Relaxed structures: W2Se3Te

In W2Se3Te, one Se atom in 12 (site 5 of 6) was replaced by S or Bi. All runs used one cell of 24 atoms, in which the atoms and the lattice relaxed.

W2Se3Te (P1), relaxed in r2SCAN+D3(BJ):
24
Lattice="-1.1961 -3.3562 5.6781 1.1955 -3.3538 -5.6768 12.5631 1.6776 5.5749" pbc="T T T"
Se 2.512 -3.354 -3.437
W 3.732 -3.354 -1.226
Te 1.691 -5.032 -0.64
Te 1.691 -1.677 -0.641
Se 8.693 -3.354 -0.169
Se 5.112 -1.677 0.078
W 10.114 -1.677 1.09
W 3.126 -5.032 1.66
W 3.126 -1.677 1.659
Se 1.316 -3.355 2.24
Te 7.882 -5.032 2.625
Te 7.882 -1.677 2.624
Se 4.553 -3.355 2.922
Se 4.553 0 2.921
Se 11.295 -1.678 3.333
W 9.513 -3.355 3.987
W 9.513 0 3.986
W 2.536 -3.356 4.451
Se 7.497 -3.356 5.509
Se 3.916 -1.678 5.755
Se 10.739 -3.356 6.206
Se 10.74 -0.001 6.205
W 8.919 -1.678 6.767
Se 10.099 -1.679 9.01

W2Se3Te (P1), relaxed in rVV10:
24
Lattice="-1.2193 -3.4137 5.7717 1.2189 -3.4107 -5.77 12.6627 1.7053 5.6361" pbc="T T T"
Se 2.525 -3.411 -3.502
W 3.768 -3.412 -1.253
Te 1.69 -5.118 -0.659
Te 1.69 -1.706 -0.66
Se 8.753 -3.412 -0.198
Se 5.176 -1.706 0.074
W 10.202 -1.706 1.083
W 3.15 -5.119 1.681
W 3.15 -1.706 1.68
Se 1.306 -3.412 2.269
Te 7.929 -5.119 2.643
Te 7.93 -1.706 2.642
Se 4.604 -3.413 2.966
Se 4.604 0 2.965
Se 11.405 -1.706 3.365
W 9.589 -3.413 4.029
W 9.59 0 4.028
W 2.549 -3.413 4.518
Se 7.534 -3.413 5.573
Se 3.957 -1.707 5.845
Se 10.839 -3.413 6.287
Se 10.84 -0.001 6.287
W 8.983 -1.707 6.854
Se 10.186 -1.708 9.136

S substituting for Se (site 5 of 6) in W2Se3Te (P1), 1 in 12, relaxed in r2SCAN+D3(BJ):
24
Lattice="-1.1801 -3.3478 5.6661 1.1799 -3.3453 -5.6647 12.5255 1.6724 5.5895" pbc="T T T"
Se 2.478 -3.345 -3.439
W 3.746 -3.346 -1.252
Te 1.704 -5.016 -0.639
Te 1.705 -1.676 -0.639
Se 8.641 -3.347 -0.133
Se 5.127 -1.675 0.072
W 10.067 -1.674 1.123
W 3.138 -5.041 1.662
W 3.138 -1.653 1.662
Se 1.339 -3.347 2.233
Te 7.834 -5.025 2.657
Te 7.834 -1.67 2.656
Se 4.57 -3.347 2.908
S 4.421 0 2.872
Se 11.258 -1.675 3.358
W 9.473 -3.347 4.009
W 9.477 -0.001 4.012
W 2.561 -3.347 4.44
Se 7.462 -3.348 5.533
Se 3.947 -1.672 5.737
Se 10.708 -3.348 6.223
Se 10.709 -0.002 6.225
W 8.887 -1.674 6.788
Se 10.079 -1.675 9.023

S substituting for Se (site 5 of 6) in W2Se3Te (P1), 1 in 12, relaxed in rVV10:
24
Lattice="-1.1985 -3.4047 5.7606 1.1982 -3.4021 -5.7592 12.6242 1.7011 5.6626" pbc="T T T"
Se 2.485 -3.402 -3.503
W 3.783 -3.403 -1.28
Te 1.704 -5.101 -0.655
Te 1.704 -1.705 -0.656
Se 8.696 -3.404 -0.15
Se 5.191 -1.703 0.067
W 10.15 -1.702 1.127
W 3.164 -5.128 1.685
W 3.164 -1.679 1.684
Se 1.331 -3.403 2.264
Te 7.878 -5.111 2.688
Te 7.878 -1.697 2.687
S 4.464 0 2.913
Se 4.623 -3.403 2.951
Se 11.366 -1.703 3.399
W 9.548 -3.404 4.062
W 9.552 0 4.065
W 2.578 -3.404 4.509
Se 7.498 -3.405 5.61
Se 3.993 -1.7 5.827
Se 10.808 -3.404 6.314
Se 10.81 -0.002 6.316
W 8.951 -1.703 6.887
Se 10.169 -1.703 9.159

S substituting for Se (site 5 of 6) in W2Se3Te (P1), 1 in 12, relaxed in HSE06+D3(BJ):
24
Lattice="-1.1574 -3.2814 5.5527 1.1566 -3.2814 -5.5529 11.951 1.6424 5.41" pbc="T T T"
Se 2.311 -3.281 -3.394
W 3.59 -3.281 -1.237
Te 1.551 -4.918 -0.65
Te 1.551 -1.644 -0.65
Se 8.184 -3.28 -0.196
Se 4.983 -1.642 0.06
W 9.622 -1.64 1.046
W 2.995 -4.94 1.609
W 2.995 -1.622 1.609
Se 1.187 -3.281 2.164
Te 7.402 -4.927 2.546
Te 7.403 -1.632 2.546
Se 4.425 -3.281 2.845
S 4.284 0 2.808
Se 10.831 -1.64 3.241
W 9.045 -3.28 3.874
W 9.051 0.002 3.879
W 2.424 -3.281 4.339
Se 7.029 -3.28 5.357
Se 3.826 -1.639 5.613
Se 10.285 -3.28 6.055
Se 10.288 0.001 6.06
W 8.465 -1.639 6.599
Se 9.675 -1.638 8.794

Bi substituting for Se (site 5 of 6) in W2Se3Te (P1), 1 in 12, relaxed in r2SCAN+D3(BJ):
24
Lattice="-1.2504 -3.3647 5.7003 1.2383 -3.3336 -5.6845 12.8547 1.6845 5.5421" pbc="T T T"
Se 2.533 -3.334 -3.429
W 3.723 -3.397 -1.206
Te 1.639 -5.027 -0.632
Te 1.698 -1.671 -0.622
Se 9.005 -3.323 -0.235
Se 5.08 -1.673 0.101
W 10.416 -1.647 1.026
W 3.098 -5.064 1.644
W 3.087 -1.64 1.692
Se 1.309 -3.354 2.267
Te 8.167 -1.665 2.544
Te 8.161 -4.996 2.552
Se 4.491 -3.361 2.967
Bi 4.952 0.002 3.08
Se 11.57 -1.657 3.286
W 9.783 -3.333 3.939
W 9.779 0.016 3.925
W 2.484 -3.321 4.515
Se 7.752 -3.339 5.448
Se 3.894 -1.696 5.81
Se 10.994 -3.343 6.17
Se 10.998 0.006 6.157
W 9.172 -1.67 6.719
Se 10.325 -1.679 8.978

Bi substituting for Se (site 5 of 6) in W2Se3Te (P1), 1 in 12, relaxed in rVV10:
24
Lattice="-1.2774 -3.4185 5.7879 1.2699 -3.3999 -5.7785 12.9433 1.711 5.5856" pbc="T T T"
Se 2.548 -3.399 -3.493
W 3.755 -3.431 -1.232
Te 1.652 -5.115 -0.648
Te 1.681 -1.699 -0.644
Se 9.072 -3.394 -0.288
Se 5.147 -1.701 0.105
W 10.506 -1.687 0.997
W 3.112 -5.144 1.685
W 3.104 -1.675 1.709
Se 1.283 -3.409 2.292
Te 8.209 -5.093 2.539
Te 8.213 -1.704 2.535
Se 4.548 -3.417 3.011
Bi 5.005 0.003 3.131
Se 11.679 -1.694 3.297
W 9.853 0.009 3.943
W 9.859 -3.4 3.955
W 2.494 -3.398 4.566
Se 7.787 -3.404 5.484
Se 3.899 -1.718 5.894
Se 11.093 -3.407 6.226
Se 11.092 0.003 6.216
W 9.233 -1.704 6.78
Se 10.405 -1.709 9.079

Bi substituting for Se (site 5 of 6) in W2Se3Te (P1), 1 in 12, relaxed in HSE06+D3(BJ):
24
Lattice="-1.2149 -3.2912 5.5832 1.2035 -3.2673 -5.5715 12.2888 1.6521 5.3867" pbc="T T T"
Se 2.353 -3.264 -3.39
W 3.572 -3.321 -1.202
Te 1.499 -4.923 -0.647
Te 1.548 -1.638 -0.633
Se 8.54 -3.253 -0.262
Se 4.951 -1.639 0.091
W 9.966 -1.609 0.977
W 2.965 -4.958 1.585
W 2.951 -1.602 1.634
Se 1.173 -3.281 2.196
Te 7.725 -4.883 2.464
Te 7.729 -1.635 2.458
Se 4.371 -3.29 2.892
Bi 4.808 0.005 3.017
Se 11.142 -1.62 3.195
W 9.355 -3.262 3.834
W 9.347 0.017 3.817
W 2.373 -3.259 4.411
Se 7.314 -3.266 5.3
Se 3.796 -1.661 5.677
Se 10.582 -3.27 6.027
Se 10.581 0.009 6.014
W 8.756 -1.635 6.554
Se 9.932 -1.64 8.772
